Relaxed structures: ZrAuCl6

Biaxial strain was applied to ZrAuCl6 in the (010) plane. Positive strain is tensile. Indices refer to the conventional cell of the ordered crystal (P-1). The atoms and the rest of the lattice relaxed, so that the only stress is the imposed one.

ZrAuCl6 (P-1), relaxed in vdW-DF3-opt2 (Quantum ESPRESSO):
{"group": "P-1", "cell": {"a": 5.993, "b": 6.393, "c": 6.594, "alpha": 115.9, "beta": 90.05, "gamma": 116.0}, "sites": [["Au", "1a", 0, 0, 0], ["Cl", "2i", 0.0833, 0.8219, 0.2356], ["Cl", "2i", 0.2435, 0.8198, 0.7452], ["Cl", "2i", 0.4697, 0.5705, 0.28], ["Zr", "1f", 0.5, 0, 0.5]]}

ZrAuCl6 (P-1), relaxed in r2SCAN+D3(BJ)-ATM (our DFT code):
{"group": "P-1", "cell": {"a": 6.0, "b": 6.477, "c": 6.624, "alpha": 115.72, "beta": 90.08, "gamma": 116.01}, "sites": [["Au", "1a", 0, 0, 0], ["Cl", "2i", 0.0872, 0.8281, 0.2339], ["Cl", "2i", 0.2403, 0.8255, 0.7448], ["Cl", "2i", 0.4666, 0.576, 0.2834], ["Zr", "1f", 0.5, 0, 0.5]]}

ZrAuCl6 (P-1), relaxed in optB88-vdW (SIESTA):
{"group": "P-1", "cell": {"a": 6.067, "b": 6.421, "c": 6.607, "alpha": 115.77, "beta": 90.32, "gamma": 116.51}, "sites": [["Au", "1a", 0, 0, 0], ["Cl", "2i", 0.0783, 0.8146, 0.2388], ["Cl", "2i", 0.2487, 0.8147, 0.7432], ["Cl", "2i", 0.4696, 0.57, 0.2784], ["Zr", "1f", 0.5, 0, 0.5]]}

ZrAuCl6 (P-1), -1% biaxial strain in the (010) plane, relaxed in r2SCAN+D3(BJ) (our DFT code):
{"group": "P-1", "cell": {"a": 5.935, "b": 6.473, "c": 6.55, "alpha": 115.3, "beta": 90.03, "gamma": 116.09}, "sites": [["Au", "1a", 0, 0, 0], ["Cl", "2i", 0.0813, 0.8244, 0.2352], ["Cl", "2i", 0.2408, 0.8213, 0.7467], ["Cl", "2i", 0.4674, 0.5779, 0.2837], ["Zr", "1f", 0.5, 0, 0.5]]}

ZrAuCl6 (P-1), -1% biaxial strain in the (010) plane, relaxed in rVV10 (our DFT code):
{"group": "P-1", "cell": {"a": 5.998, "b": 6.44, "c": 6.591, "alpha": 115.48, "beta": 90.07, "gamma": 116.13}, "sites": [["Au", "1a", 0, 0, 0], ["Cl", "2i", 0.0775, 0.8167, 0.2374], ["Cl", "2i", 0.2455, 0.8154, 0.7466], ["Cl", "2i", 0.4711, 0.5726, 0.2804], ["Zr", "1f", 0.5, 0, 0.5]]}

ZrAuCl6 (P-1), -1% biaxial strain in the (010) plane, relaxed in vdW-DF3-opt2 (Quantum ESPRESSO):
{"group": "P-1", "cell": {"a": 5.934, "b": 6.424, "c": 6.528, "alpha": 115.51, "beta": 90.05, "gamma": 115.96}, "sites": [["Au", "1a", 0, 0, 0], ["Cl", "2i", 0.0783, 0.8184, 0.2357], ["Cl", "2i", 0.2434, 0.8171, 0.7467], ["Cl", "2i", 0.4709, 0.5747, 0.2818], ["Zr", "1f", 0.5, 0, 0.5]]}

ZrAuCl6 (P-1), -1% biaxial strain in the (010) plane, relaxed in r2SCAN+D3(BJ)-ATM (our DFT code):
{"group": "P-1", "cell": {"a": 5.94, "b": 6.506, "c": 6.558, "alpha": 115.28, "beta": 90.08, "gamma": 116.02}, "sites": [["Au", "1a", 0, 0, 0], ["Cl", "2i", 0.0819, 0.8247, 0.2343], ["Cl", "2i", 0.2402, 0.8223, 0.7462], ["Cl", "2i", 0.468, 0.5802, 0.285], ["Zr", "1f", 0.5, 0, 0.5]]}

ZrAuCl6 (P-1), -1% biaxial strain in the (010) plane, relaxed in HSE06+D3(BJ) (our DFT code):
{"group": "P-1", "cell": {"a": 5.885, "b": 6.414, "c": 6.503, "alpha": 115.44, "beta": 90.03, "gamma": 115.73}, "sites": [["Au", "1a", 0, 0, 0], ["Cl", "2i", 0.0812, 0.8218, 0.2342], ["Cl", "2i", 0.2413, 0.8197, 0.7466], ["Cl", "2i", 0.4722, 0.5786, 0.284], ["Zr", "1f", 0.5, 0, 0.5]]}

ZrAuCl6 (P-1), -1% biaxial strain in the (010) plane, relaxed in optB88-vdW (SIESTA):
{"group": "P-1", "cell": {"a": 6.007, "b": 6.459, "c": 6.541, "alpha": 115.33, "beta": 90.33, "gamma": 116.5}, "sites": [["Au", "1a", 0, 0, 0], ["Cl", "2i", 0.0736, 0.8113, 0.2382], ["Cl", "2i", 0.2478, 0.8121, 0.7446], ["Cl", "2i", 0.4707, 0.5748, 0.2807], ["Zr", "1f", 0.5, 0, 0.5]]}

ZrAuCl6 (P-1), -2% biaxial strain in the (010) plane, relaxed in r2SCAN+D3(BJ) (our DFT code):
{"group": "P-1", "cell": {"a": 5.875, "b": 6.484, "c": 6.504, "alpha": 114.87, "beta": 116.07, "gamma": 90.03}, "sites": [["Au", "1a", 0, 0, 0], ["Cl", "2i", 0.0763, 0.2356, 0.8212], ["Cl", "2i", 0.2406, 0.748, 0.8182], ["Cl", "2i", 0.4682, 0.2853, 0.5819], ["Zr", "1e", 0.5, 0.5, 0]]}

ZrAuCl6 (P-1), -2% biaxial strain in the (010) plane, relaxed in rVV10 (our DFT code):
{"group": "P-1", "cell": {"a": 5.938, "b": 6.472, "c": 6.524, "alpha": 115.06, "beta": 90.07, "gamma": 116.07}, "sites": [["Au", "1a", 0, 0, 0], ["Cl", "2i", 0.0728, 0.8138, 0.2375], ["Cl", "2i", 0.2454, 0.8126, 0.7479], ["Cl", "2i", 0.4717, 0.5766, 0.2821], ["Zr", "1f", 0.5, 0, 0.5]]}

ZrAuCl6 (P-1), -2% biaxial strain in the (010) plane, relaxed in vdW-DF3-opt2 (Quantum ESPRESSO):
{"group": "P-1", "cell": {"a": 5.874, "b": 6.457, "c": 6.462, "alpha": 115.09, "beta": 90.05, "gamma": 115.93}, "sites": [["Au", "1a", 0, 0, 0], ["Cl", "2i", 0.0736, 0.8154, 0.2359], ["Cl", "2i", 0.2432, 0.814, 0.7478], ["Cl", "2i", 0.4715, 0.5787, 0.2835], ["Zr", "1f", 0.5, 0, 0.5]]}

ZrAuCl6 (P-1), -2% biaxial strain in the (010) plane, relaxed in r2SCAN+D3(BJ)-ATM (our DFT code):
{"group": "P-1", "cell": {"a": 5.881, "b": 6.492, "c": 6.538, "alpha": 114.84, "beta": 116.01, "gamma": 90.08}, "sites": [["Au", "1a", 0, 0, 0], ["Cl", "2i", 0.0768, 0.2347, 0.8216], ["Cl", "2i", 0.2399, 0.7474, 0.8192], ["Cl", "2i", 0.4689, 0.2866, 0.5844], ["Zr", "1e", 0.5, 0.5, 0]]}

ZrAuCl6 (P-1), -2% biaxial strain in the (010) plane, relaxed in HSE06+D3(BJ) (our DFT code):
{"group": "P-1", "cell": {"a": 5.826, "b": 6.437, "c": 6.444, "alpha": 115.0, "beta": 115.73, "gamma": 90.03}, "sites": [["Au", "1a", 0, 0, 0], ["Cl", "2i", 0.0761, 0.2346, 0.8188], ["Cl", "2i", 0.2412, 0.7478, 0.8166], ["Cl", "2i", 0.4724, 0.2855, 0.5823], ["Zr", "1e", 0.5, 0.5, 0]]}

ZrAuCl6 (P-1), -2% biaxial strain in the (010) plane, relaxed in optB88-vdW (SIESTA):
{"group": "P-1", "cell": {"a": 5.947, "b": 6.475, "c": 6.497, "alpha": 114.92, "beta": 116.44, "gamma": 90.33}, "sites": [["Au", "1a", 0, 0, 0], ["Cl", "2i", 0.0692, 0.2379, 0.8084], ["Cl", "2i", 0.2471, 0.7458, 0.8095], ["Cl", "2i", 0.4715, 0.2828, 0.5793], ["Zr", "1e", 0.5, 0.5, 0]]}

ZrAuCl6 (P-1), -3% biaxial strain in the (010) plane, relaxed in r2SCAN+D3(BJ) (our DFT code):
{"group": "P-1", "cell": {"a": 5.816, "b": 6.418, "c": 6.537, "alpha": 114.41, "beta": 116.03, "gamma": 90.03}, "sites": [["Au", "1a", 0, 0, 0], ["Cl", "2i", 0.0715, 0.2362, 0.8185], ["Cl", "2i", 0.2403, 0.7493, 0.8151], ["Cl", "2i", 0.4685, 0.2868, 0.5858], ["Zr", "1e", 0.5, 0.5, 0]]}

ZrAuCl6 (P-1), -3% biaxial strain in the (010) plane, relaxed in rVV10 (our DFT code):
{"group": "P-1", "cell": {"a": 5.877, "b": 6.458, "c": 6.505, "alpha": 114.63, "beta": 115.99, "gamma": 90.07}, "sites": [["Au", "1a", 0, 0, 0], ["Cl", "2i", 0.0684, 0.2379, 0.8112], ["Cl", "2i", 0.2453, 0.7493, 0.8098], ["Cl", "2i", 0.4719, 0.2838, 0.5804], ["Zr", "1e", 0.5, 0.5, 0]]}

ZrAuCl6 (P-1), -3% biaxial strain in the (010) plane, relaxed in vdW-DF3-opt2 (Quantum ESPRESSO):
{"group": "P-1", "cell": {"a": 5.814, "b": 6.396, "c": 6.492, "alpha": 114.66, "beta": 115.86, "gamma": 90.05}, "sites": [["Au", "1a", 0, 0, 0], ["Cl", "2i", 0.069, 0.2362, 0.8127], ["Cl", "2i", 0.243, 0.7489, 0.8111], ["Cl", "2i", 0.4717, 0.2852, 0.5826], ["Zr", "1e", 0.5, 0.5, 0]]}

ZrAuCl6 (P-1), -3% biaxial strain in the (010) plane, relaxed in r2SCAN+D3(BJ)-ATM (our DFT code):
{"group": "P-1", "cell": {"a": 5.821, "b": 6.426, "c": 6.573, "alpha": 114.38, "beta": 115.98, "gamma": 90.08}, "sites": [["Au", "1a", 0, 0, 0], ["Cl", "2i", 0.072, 0.2352, 0.8188], ["Cl", "2i", 0.2397, 0.7487, 0.8161], ["Cl", "2i", 0.4694, 0.2883, 0.5885], ["Zr", "1e", 0.5, 0.5, 0]]}

ZrAuCl6 (P-1), -3% biaxial strain in the (010) plane, relaxed in HSE06+D3(BJ) (our DFT code):
{"group": "P-1", "cell": {"a": 5.767, "b": 6.372, "c": 6.475, "alpha": 114.54, "beta": 115.7, "gamma": 90.03}, "sites": [["Au", "1a", 0, 0, 0], ["Cl", "2i", 0.0713, 0.2352, 0.8161], ["Cl", "2i", 0.2411, 0.7492, 0.8136], ["Cl", "2i", 0.4722, 0.2869, 0.5859], ["Zr", "1e", 0.5, 0.5, 0]]}

ZrAuCl6 (P-1), -3% biaxial strain in the (010) plane, relaxed in optB88-vdW (SIESTA):
{"group": "P-1", "cell": {"a": 5.886, "b": 6.409, "c": 6.537, "alpha": 114.48, "beta": 116.39, "gamma": 90.33}, "sites": [["Au", "1a", 0, 0, 0], ["Cl", "2i", 0.065, 0.2378, 0.806], ["Cl", "2i", 0.2464, 0.747, 0.8067], ["Cl", "2i", 0.4716, 0.2847, 0.5836], ["Zr", "1e", 0.5, 0.5, 0]]}

ZrAuCl6 (P-1), -3% biaxial strain in the (010) plane, other dimensions held, relaxed in r2SCAN+D3(BJ) (our DFT code):
{"group": "P-1", "cell": {"a": 5.815, "b": 6.373, "c": 6.418, "alpha": 115.22, "beta": 90.03, "gamma": 115.55}, "sites": [["Au", "1a", 0, 0, 0], ["Cl", "2i", 0.0726, 0.8164, 0.2371], ["Cl", "2i", 0.244, 0.8129, 0.7488], ["Cl", "2i", 0.4693, 0.5734, 0.2802], ["Zr", "1f", 0.5, 0, 0.5]]}

ZrAuCl6 (P-1), -3% biaxial strain in the (010) plane, other dimensions held, relaxed in rVV10 (our DFT code):
{"group": "P-1", "cell": {"a": 5.877, "b": 6.337, "c": 6.458, "alpha": 115.36, "beta": 90.07, "gamma": 115.64}, "sites": [["Au", "1a", 0, 0, 0], ["Cl", "2i", 0.0692, 0.8095, 0.2396], ["Cl", "2i", 0.2484, 0.8075, 0.7489], ["Cl", "2i", 0.4719, 0.5677, 0.2768], ["Zr", "1f", 0.5, 0, 0.5]]}

ZrAuCl6 (P-1), -3% biaxial strain in the (010) plane, other dimensions held, relaxed in vdW-DF3-opt2 (Quantum ESPRESSO):
{"group": "P-1", "cell": {"a": 5.814, "b": 6.322, "c": 6.396, "alpha": 115.37, "beta": 90.05, "gamma": 115.48}, "sites": [["Au", "1a", 0, 0, 0], ["Cl", "2i", 0.0697, 0.811, 0.2379], ["Cl", "2i", 0.2465, 0.8088, 0.7488], ["Cl", "2i", 0.4715, 0.5697, 0.2781], ["Zr", "1f", 0.5, 0, 0.5]]}

ZrAuCl6 (P-1), -3% biaxial strain in the (010) plane, other dimensions held, relaxed in r2SCAN+D3(BJ)-ATM (our DFT code):
{"group": "P-1", "cell": {"a": 5.82, "b": 6.405, "c": 6.426, "alpha": 115.21, "beta": 90.08, "gamma": 115.49}, "sites": [["Au", "1a", 0, 0, 0], ["Cl", "2i", 0.073, 0.8167, 0.2362], ["Cl", "2i", 0.2435, 0.8139, 0.7483], ["Cl", "2i", 0.4701, 0.5758, 0.2815], ["Zr", "1f", 0.5, 0, 0.5]]}

ZrAuCl6 (P-1), -3% biaxial strain in the (010) plane, other dimensions held, relaxed in HSE06+D3(BJ) (our DFT code):
{"group": "P-1", "cell": {"a": 5.766, "b": 6.316, "c": 6.372, "alpha": 115.33, "beta": 90.03, "gamma": 115.19}, "sites": [["Au", "1a", 0, 0, 0], ["Cl", "2i", 0.0725, 0.8146, 0.2365], ["Cl", "2i", 0.2446, 0.8114, 0.7485], ["Cl", "2i", 0.4729, 0.5738, 0.2803], ["Zr", "1f", 0.5, 0, 0.5]]}

ZrAuCl6 (P-1), -3% biaxial strain in the (010) plane, other dimensions held, relaxed in optB88-vdW (SIESTA):
{"group": "P-1", "cell": {"a": 5.885, "b": 6.348, "c": 6.409, "alpha": 115.25, "beta": 90.33, "gamma": 115.98}, "sites": [["Au", "1a", 0, 0, 0], ["Cl", "2i", 0.0658, 0.8047, 0.2406], ["Cl", "2i", 0.2505, 0.8048, 0.7472], ["Cl", "2i", 0.4711, 0.5693, 0.2768], ["Zr", "1f", 0.5, 0, 0.5]]}
